Computed properties of Sr2HfLaO6 (Fm-3m)

This crystal was built from Sr2HfFeO6 (Fm-3m; itself made from Sr2ZrFeO6 by substitution) by replacing Fe by La.

Method
Structure relaxed by LDA in the program Quantum ESPRESSO. Relaxed separately: the machine-learned potential SevenNet-l3i5.

Computing times, on virtual CPUs of a shared server
Method | k-points | One run
LDA (Quantum ESPRESSO) | 8×8×8 | 3 min on 4 CPUs
LAK (VASP) | 8×8×8 | not given
SevenNet-l3i5 | n/a | 1 s on 1 CPU
One run is the wall time to compute the 10-atom cell from scratch, at fixed geometry with those k-points, plus any analysis of its bands, orbitals and charges, which differs between methods.

A machine-learned potential finds that this structure, once disturbed, distorts and gains at least 143 meV per atom. The density of states is a broadened average over interpolated bands, and can be 20% or more from the value at the Fermi level itself.

Structure
{"space_group": "Fm-3m (No. 225)", "abc_angstrom": [8.545, 8.545, 8.545], "angles": [90, 90, 90], "sites": [["O", "24e", 0, 0, 0.2634], ["La", "4a", 0, 0, 0], ["Sr", "8c", 0.25, 0.25, 0.25], ["Hf", "4b", 0, 0, 0.5]]}

Properties
Property | LDA | SevenNet-l3i5
Formation energy (eV/atom) | −3.161 | n/a
Volume per atom (Å³) | 15.60 | 16.87
Density of states at E_F (states/eV per atom) | 0.60 | n/a

It has no band gap in LDA, and the states at the Fermi level are mainly O p.

Stability
At 0 K, SevenNet-l3i5 finds it unstable, with imaginary vibration at the zone centre (down to 191i cm⁻¹).